Computed properties of HgScF4 (R-3m)

This crystal was modelled from CuInF4 (R-3m; itself made from HgF2 by substitution) by replacing In by Tl, then replacing Tl by Sc, then replacing Cu by Hg.

The geometry is from r2SCAN (VASP, 520 eV cutoff) under symmetry constraints. Values from PBEsol (VASP) and the machine-learned potential SevenNet-0 follow a separate relaxation.

Computing times, on virtual CPUs of a shared server
Method | k-points | One run
r2SCAN (VASP) | 11×11×11 | not given
r2SCAN (GPAW) | 11×11×11 | 14 min on 8 CPUs
PBEsol (VASP) | 11×11×11 | not given
SCAN (GPAW) | 11×11×11 | 15 min on 8 CPUs
SevenNet-0 | n/a | under 1 s on 1 CPU
One run is the wall time to compute the 6-atom cell from scratch, at fixed geometry with those k-points, plus any analysis of its bands, orbitals and charges, which differs between methods.

A machine-learned potential finds that this structure, once disturbed, distorts and gains at least 115 meV per atom. The density of states is a broadened average over interpolated bands, and can be 20% or more from the value at the Fermi level itself.

data_HgScF4
_symmetry_space_group_name_H-M 'R-3m'
_symmetry_Int_Tables_number 166
_cell_length_a 3.693
_cell_length_b 3.693
_cell_length_c 21.541
_cell_angle_alpha 90
_cell_angle_beta 90
_cell_angle_gamma 120
loop_
_atom_site_label
_atom_site_fract_x
_atom_site_fract_y
_atom_site_fract_z
F1 0 0 0.1451
F2 0 0 0.4057
Hg1 0 0 0
Sc1 0 0 0.5

Property | r2SCAN | PBEsol | SevenNet-0
Formation energy (eV/atom) | −3.085 | −2.828 | −2.835
Volume per atom (Å³) | 14.14 | 13.94 | 14.73
Bulk modulus (GPa) | n/a | n/a | 72
Density of states at E_F (states/eV per atom) | 0.15 | 0.16 | n/a

It has no band gap in r2SCAN, and the states at the Fermi level are mainly Hg s and F p.

At 0 K, SevenNet-0 finds it unstable, with imaginary vibration in a supercell of 24 atoms (down to 81i cm⁻¹).